Relaxed structures: InPO4

One point defect at a time was put into InPO4: P vacancy; P-on-In antisite. The perfect cell has 30 atoms. Its lattice was held, and the atoms relaxed.

InPO4 (I-4), relaxed in r2SCAN (VASP):
{"group": "I-4", "cell": {"a": 5.211, "c": 7.652}, "sites": [["In", "2a", 0, 0, 0], ["O", "8g", 0.1428, 0.3011, 0.1384], ["P", "2c", 0, 0.5, 0.25]]}

A neutral P vacancy in InPO4 (I-4), 30-atom cell, spin-polarized, relaxed in r2SCAN (VASP):
{"group": "C2", "cell": {"a": 16.478, "b": 7.652, "c": 11.651, "beta": 135.0}, "sites": [["In", "2a", 0, 0.6068, 0], ["In", "4c", 0.0829, 0.0899, 0.3914], ["In", "4c", 0.1718, 0.6067, 0.7473], ["O", "4c", 0.0301, 0.0174, 0.8448], ["O", "4c", 0.0304, 0.1384, 0.5786], ["O", "4c", 0.0545, 0.5013, 0.52], ["O", "4c", 0.0997, 0.4643, 0.2069], ["O", "4c", 0.1021, 0.7896, 0.7859], ["O", "4c", 0.1107, 0.7421, 0.0108], ["O", "4c", 0.1833, 0.926, 0.5842], ["O", "4c", 0.1911, 0.1951, 0.2133], ["O", "4c", 0.1974, 0.2565, 0.4343], ["O", "4c", 0.2434, 0.9517, 0.0503], ["P", "4c", 0.1228, 0.8735, 0.9244], ["P", "4c", 0.1997, 0.3358, 0.3148]]}

A neutral P vacancy in InPO4 (I-4), 30-atom cell, spin-polarized, relaxed in PBEsol (VASP):
{"group": "C2", "cell": {"a": 16.508, "b": 7.672, "c": 11.673, "beta": 135.0}, "sites": [["In", "2b", 0, 0.4, 0.5], ["In", "4c", 0.0781, 0.8859, 0.8938], ["In", "4c", 0.1825, 0.4149, 0.2636], ["O", "4c", 0.0231, 0.8086, 0.3413], ["O", "4c", 0.0332, 0.954, 0.0829], ["O", "4c", 0.0533, 0.3276, 0.0256], ["O", "4c", 0.0969, 0.2628, 0.7091], ["O", "4c", 0.0972, 0.5823, 0.2839], ["O", "4c", 0.1132, 0.5384, 0.518], ["O", "4c", 0.1847, 0.7182, 0.084], ["O", "4c", 0.185, 0.9941, 0.7068], ["O", "4c", 0.1939, 0.048, 0.9328], ["O", "4c", 0.2394, 0.7512, 0.5439], ["P", "4c", 0.1184, 0.6691, 0.423], ["P", "4c", 0.1969, 0.1318, 0.8153]]}

A neutral P-on-In antisite in InPO4 (I-4), 30-atom cell, relaxed in r2SCAN (VASP):
30
Lattice="0 0 -7.6521 2.6053 7.816 -3.8261 7.816 -2.6053 3.8261" pbc="T T T"
In 5.114 5.317 -7.703
O 8.846 5.563 -7.075
O 6.623 4.495 -6.595
O 3.574 5.894 -6.499
P 7.837 5.128 -5.923
O 4.329 1.178 -5.763
P 3.085 0.277 -5.675
P 2.443 5.341 -5.659
O 1.863 1.143 -5.256
O 8.517 4.038 -5.083
O 3.293 -0.802 -4.59
O 7.108 0.724 -4.614
O 2.948 4.404 -4.573
In 2.482 2.536 -3.892
In 7.671 2.553 -3.946
O 6.128 3.3 -2.863
O 4.005 1.896 -2.709
O 9.169 2.06 -2.642
O 1.03 2.821 -2.474
P 5.083 2.655 -1.936
O 4.9 -1.432 -1.362
O 4.389 3.795 -1.166
O 9.585 3.998 -1.144
O 5.781 1.665 -0.998
P 10.266 4.984 0.016
In 4.99 0.089 0.057
O 2.962 -0.37 0.587
O 6.55 -0.816 1.106
P 7.614 -0.323 2.056
O 8.099 -1.574 2.921

A neutral P-on-In antisite in InPO4 (I-4), 30-atom cell, relaxed in PBEsol (VASP):
30
Lattice="0 0 -7.6716 2.6102 7.8305 -3.8358 7.8305 -2.6102 3.8358" pbc="T T T"
In 5.129 5.308 -7.721
O 8.857 5.58 -7.091
O 6.628 4.48 -6.605
O 3.594 5.912 -6.52
P 7.847 5.132 -5.932
O 4.346 1.164 -5.776
P 3.087 0.265 -5.683
P 2.454 5.35 -5.675
O 1.858 1.145 -5.262
O 8.548 4.035 -5.095
O 3.299 -0.818 -4.588
O 7.101 0.756 -4.644
O 2.968 4.413 -4.576
In 2.482 2.544 -3.908
In 7.694 2.564 -3.947
O 6.159 3.316 -2.855
O 4.012 1.897 -2.739
O 9.189 2.046 -2.647
O 1.047 2.858 -2.479
P 5.092 2.655 -1.945
O 4.888 -1.439 -1.352
O 4.384 3.802 -1.173
O 9.604 4.014 -1.154
O 5.784 1.647 -1.003
P 10.294 5.004 0.018
In 4.984 0.086 0.066
O 2.946 -0.383 0.586
O 6.57 -0.812 1.084
P 7.629 -0.299 2.048
O 8.115 -1.552 2.931
